Relaxed structures: CdMg4SeTe4

In CdMg4SeTe4, one Te atom in 12 (next to 3 Cd and 3 Mg) was replaced by As, Sb or Bi. All runs used one cell of 30 atoms, in which the atoms and the lattice relaxed.

As substituting for Te (next to 3 Cd and 3 Mg) in CdMg4SeTe4 (R-3m), 1 in 12, relaxed in r2SCAN:
30
Lattice="-0.0002 7.1398 0.0001 6.1832 -3.57 0.0001 -2.0615 -1.1902 -17.0736" pbc="T T T"
Mg -0.003 0.002 -15.565
Mg 4.123 0.001 -15.565
Mg 2.061 3.566 -15.565
Te 4.116 -2.377 -13.815
Te 2.06 1.183 -13.815
Te 0.005 4.763 -13.818
Mg -0.001 2.38 -12.092
Mg 4.122 2.379 -12.092
Mg 2.06 -1.19 -12.032
Te -0.035 0.019 -10.336
Te 4.156 0.019 -10.336
Te 2.06 3.53 -10.336
Cd 3.954 -2.283 -8.417
Cd 2.061 0.996 -8.417
Cd 0.168 4.857 -8.417
As 2.062 -1.19 -6.74
Te 0 2.38 -6.714
Te 4.122 2.38 -6.714
Mg 0.143 -0.082 -5.059
Mg 3.98 -0.082 -5.058
Mg 2.061 3.734 -5.059
Te 4.144 -2.393 -3.284
Te 2.061 1.215 -3.284
Te -0.021 4.748 -3.284
Mg 2.063 -1.189 -1.569
Mg -0.001 2.381 -1.536
Mg 4.122 2.378 -1.536
Se 6.181 -3.569 -0.011
Se 4.124 0.001 -0.013
Se 2.061 3.567 -0.011

As substituting for Te (next to 3 Cd and 3 Mg) in CdMg4SeTe4 (R-3m), 1 in 12, relaxed in PBEsol:
30
Lattice="-0.0004 7.0815 0.0002 6.1326 -3.5411 0.0002 -2.0449 -1.1806 -16.9488" pbc="T T T"
Mg -0.006 0.003 -15.452
Mg 4.091 0.001 -15.451
Mg 2.044 3.534 -15.451
Te 4.074 -2.354 -13.707
Te 2.043 1.164 -13.707
Te 0.012 4.728 -13.71
Mg -0.001 2.36 -12.005
Mg 4.087 2.359 -12.005
Mg 2.043 -1.181 -11.918
Te -0.051 0.027 -10.237
Te 4.136 0.028 -10.238
Te 2.042 3.483 -10.236
Cd 3.943 -2.278 -8.366
Cd 2.044 1.013 -8.366
Cd 0.145 4.805 -8.365
As 2.046 -1.179 -6.739
Te -0.001 2.361 -6.669
Te 4.088 2.359 -6.669
Mg 0.145 -0.083 -5.03
Mg 3.944 -0.083 -5.026
Mg 2.044 3.708 -5.03
Te 4.119 -2.38 -3.264
Te 2.043 1.217 -3.264
Te -0.029 4.705 -3.264
Mg 2.047 -1.179 -1.566
Mg -0.003 2.362 -1.517
Mg 4.088 2.357 -1.517
Se -0.001 0 -0.008
Se 4.088 0 -0.014
Se 2.044 3.54 -0.008

Sb substituting for Te (next to 3 Cd and 3 Mg) in CdMg4SeTe4 (R-3m), 1 in 12, relaxed in r2SCAN:
30
Lattice="0.0001 7.1681 -0.0001 6.2078 -3.584 -0.0001 -2.0687 -1.1944 -17.1915" pbc="T T T"
Se 0.001 2.387 -17.183
Se 4.137 2.391 -17.183
Mg -0.001 0.003 -15.649
Mg 4.139 0 -15.65
Mg 2.071 3.582 -15.649
Te 4.123 -2.38 -13.925
Te 2.07 1.177 -13.925
Te 0.016 4.788 -13.929
Mg 0.001 2.391 -12.205
Mg 4.14 2.389 -12.205
Mg 2.07 -1.194 -12.131
Te -0.048 0.029 -10.463
Te 4.19 0.03 -10.462
Te 2.071 3.528 -10.463
Cd 4.092 -2.362 -8.618
Cd 2.07 1.14 -8.618
Cd 0.048 4.806 -8.619
Sb 2.068 -1.195 -6.895
Te -0.002 2.389 -6.724
Te 4.138 2.388 -6.724
Mg 0.027 -0.016 -4.984
Mg 4.11 -0.016 -4.981
Mg 2.069 3.615 -4.984
Te 4.14 -2.393 -3.258
Te 2.067 1.197 -3.258
Te 0.001 4.779 -3.258
Mg 2.072 -1.193 -1.508
Mg -0.003 2.391 -1.506
Mg 4.138 2.386 -1.506
Se 4.141 0.001 -0.007

Sb substituting for Te (next to 3 Cd and 3 Mg) in CdMg4SeTe4 (R-3m), 1 in 12, relaxed in PBEsol:
30
Lattice="-0.0004 7.1083 -0.0002 6.1558 -3.5545 -0.0002 -2.0511 -1.1842 -17.0742" pbc="T T T"
Se 0 2.366 -17.061
Se 4.101 2.371 -17.061
Mg -0.002 0.004 -15.546
Mg 4.104 0 -15.546
Mg 2.055 3.551 -15.546
Te 4.082 -2.356 -13.822
Te 2.053 1.159 -13.822
Te 0.023 4.752 -13.829
Mg 0 2.371 -12.124
Mg 4.105 2.369 -12.124
Mg 2.052 -1.185 -12.035
Te -0.053 0.031 -10.373
Te 4.159 0.031 -10.373
Te 2.052 3.493 -10.373
Cd 4.078 -2.355 -8.564
Cd 2.052 1.155 -8.564
Cd 0.027 4.755 -8.563
Sb 2.054 -1.183 -6.898
Te -0.002 2.37 -6.68
Te 4.103 2.367 -6.681
Mg 0.032 -0.018 -4.958
Mg 4.071 -0.019 -4.952
Mg 2.052 3.591 -4.958
Te 4.105 -2.374 -3.236
Te 2.048 1.188 -3.236
Te 0.002 4.74 -3.237
Mg 2.055 -1.183 -1.496
Mg -0.003 2.371 -1.494
Mg 4.104 2.366 -1.494
Se 4.108 0.002 -0.008

Bi substituting for Te (next to 3 Cd and 3 Mg) in CdMg4SeTe4 (R-3m), 1 in 12, relaxed in r2SCAN:
30
Lattice="-0.0002 7.1786 0 6.2168 -3.5895 0 -2.0723 -1.1964 -17.2518" pbc="T T T"
Se 0 2.389 -17.237
Se 4.141 2.395 -17.237
Mg -0.001 0.003 -15.699
Mg 4.142 -0.001 -15.699
Mg 2.074 3.587 -15.699
Te 4.126 -2.383 -13.98
Te 2.072 1.176 -13.98
Te 0.017 4.796 -13.986
Mg 0 2.393 -12.258
Mg 4.145 2.392 -12.258
Mg 2.072 -1.197 -12.189
Te -0.049 0.028 -10.524
Te 4.194 0.028 -10.525
Te 2.072 3.533 -10.524
Cd 4.138 -2.389 -8.693
Cd 2.072 1.189 -8.693
Cd 0.006 4.789 -8.691
Bi 2.073 -1.196 -6.947
Te -0.001 2.394 -6.728
Te 4.145 2.391 -6.728
Mg -0.02 0.012 -4.964
Mg 4.165 0.012 -4.96
Mg 2.072 3.566 -4.964
Te 4.133 -2.389 -3.25
Te 2.07 1.185 -3.25
Te 0.014 4.794 -3.25
Mg 2.075 -1.195 -1.484
Mg -0.003 2.395 -1.499
Mg 4.145 2.39 -1.499
Se 4.148 0.002 -0.004

Bi substituting for Te (next to 3 Cd and 3 Mg) in CdMg4SeTe4 (R-3m), 1 in 12, relaxed in PBEsol:
30
Lattice="-0.0004 7.1183 -0.0001 6.1644 -3.5595 -0.0001 -2.0545 -1.1862 -17.1395" pbc="T T T"
Se 0 2.367 -17.119
Se 4.104 2.375 -17.119
Mg -0.001 0.004 -15.599
Mg 4.107 -0.002 -15.6
Mg 2.058 3.556 -15.599
Te 4.088 -2.36 -13.882
Te 2.055 1.161 -13.882
Te 0.022 4.758 -13.892
Mg 0 2.374 -12.18
Mg 4.11 2.372 -12.18
Mg 2.054 -1.187 -12.106
Te -0.046 0.026 -10.44
Te 4.156 0.027 -10.441
Te 2.054 3.506 -10.44
Cd 4.127 -2.382 -8.645
Cd 2.055 1.206 -8.645
Cd -0.015 4.737 -8.645
Bi 2.058 -1.185 -6.944
Te -0.002 2.374 -6.693
Te 4.109 2.37 -6.693
Mg -0.016 0.01 -4.935
Mg 4.125 0.009 -4.928
Mg 2.055 3.54 -4.935
Te 4.096 -2.369 -3.227
Te 2.051 1.172 -3.227
Te 0.016 4.755 -3.228
Mg 2.057 -1.185 -1.465
Mg -0.003 2.375 -1.487
Mg 4.109 2.369 -1.487
Se 4.115 0.003 -0.003
